Relaxed structures: AgCNS

In AgCNS, one Ag atom in 8 was replaced by Se or W. All runs used one cell of 32 atoms, in which the atoms and the lattice relaxed.

Se substituting for Ag in AgCNS (Pnnm), 1 in 8, spin-polarized, relaxed in PBEsol:
32
Lattice="-7.3233 0.0455 -3.9129 7.3233 -0.0455 -3.9129 0.0828 -10.9363 0" pbc="T T T"
N -1.678 -4.933 -6.131
C -1.005 -3.973 -6.062
S 0.083 -8.223 -5.954
Ag -2.22 -6.988 -5.982
C 1.025 -6.87 -6.01
N 1.706 -5.913 -6.038
S -0.068 -2.616 -5.92
Ag 2.266 -3.951 -5.558
N 5.036 -10.59 -3.913
N -1.796 -10.493 -3.913
Se -5.971 -10.172 -3.913
C 4.476 -9.56 -3.913
C -2.369 -9.466 -3.913
Ag 1.183 -9.252 -3.913
S 3.663 -8.118 -3.913
S -3.175 -8.028 -3.913
S -3.537 -3.087 -3.913
S 3.44 -2.609 -3.913
C -4.364 -1.7 -3.913
Ag -1.223 -1.577 -3.913
C 2.433 -1.289 -3.913
Ag 6.58 -1.051 -3.913
N -4.976 -0.688 -3.913
N 1.708 -0.366 -3.913
Ag 2.266 -3.951 -2.268
S 0.083 -8.223 -1.872
S -0.068 -2.616 -1.906
Ag -2.22 -6.988 -1.844
C 1.025 -6.87 -1.816
N 1.706 -5.913 -1.788
C -1.005 -3.973 -1.764
N -1.678 -4.933 -1.695

Se substituting for Ag in AgCNS (Pnnm), 1 in 8, spin-polarized, relaxed in r2SCAN:
32
Lattice="-7.3924 -0.0071 -3.9562 7.3924 0.0071 -3.9562 0.0044 -11.0391 0" pbc="T T T"
N -1.73 -4.913 -6.216
Ag -2.369 -6.989 -6.097
C 0.971 -6.954 -6.066
N 1.674 -6.022 -6.072
C -1.026 -3.987 -6.126
S -0.006 -8.276 -6.047
S -0.049 -2.667 -5.973
Ag 2.391 -4.106 -5.491
N 4.997 -10.589 -3.956
N -1.942 -10.507 -3.956
Se -6.061 -10.384 -3.956
C 4.414 -9.581 -3.956
C -2.505 -9.482 -3.956
Ag 1.029 -9.39 -3.956
S 3.562 -8.167 -3.956
S -3.302 -8.044 -3.956
S -3.585 -3.188 -3.956
S 3.552 -2.577 -3.956
C -4.418 -1.818 -3.956
Ag -1.156 -1.482 -3.956
C 2.477 -1.316 -3.956
Ag 6.607 -1.029 -3.956
N -5.025 -0.81 -3.956
N 1.714 -0.434 -3.956
Ag 2.391 -4.106 -2.421
S -0.006 -8.276 -1.866
S -0.049 -2.667 -1.939
Ag -2.369 -6.989 -1.815
C 0.971 -6.954 -1.846
N 1.674 -6.022 -1.84
C -1.026 -3.987 -1.786
N -1.73 -4.913 -1.697

W substituting for Ag in AgCNS (Pnnm), 1 in 8, spin-polarized, relaxed in PBEsol:
32
Lattice="-7.2137 -0.1269 -4.0401 7.2137 0.1269 -4.0401 -0.2076 -10.8692 0" pbc="T T T"
Ag 2.213 -3.977 -6.577
S -0.269 -2.786 -5.987
S 0.235 -8.373 -5.889
C 1.051 -6.92 -5.893
N 1.645 -5.9 -5.916
C -1.128 -4.203 -5.854
N -1.733 -5.204 -5.788
Ag -3.16 -6.723 -5.599
N -2.272 -10.449 -4.04
C -2.974 -9.51 -4.04
W -6.389 -9.272 -4.04
Ag 1.757 -9.332 -4.04
N 6.05 -9.306 -4.04
C 4.994 -8.755 -4.04
S -4.184 -8.321 -4.04
S 3.674 -7.773 -4.04
S 3.269 -3.122 -4.04
S -3.891 -2.577 -4.04
Ag 5.626 -2.333 -4.04
Ag -1.362 -1.575 -4.04
C 2.591 -1.619 -4.04
C -4.685 -1.128 -4.04
N 2.078 -0.563 -4.04
N -5.313 -0.102 -4.04
Ag -3.16 -6.723 -2.481
N -1.733 -5.204 -2.292
S 0.235 -8.373 -2.192
C 1.051 -6.92 -2.188
N 1.645 -5.9 -2.164
C -1.128 -4.203 -2.226
S -0.269 -2.786 -2.093
Ag 2.213 -3.977 -1.503
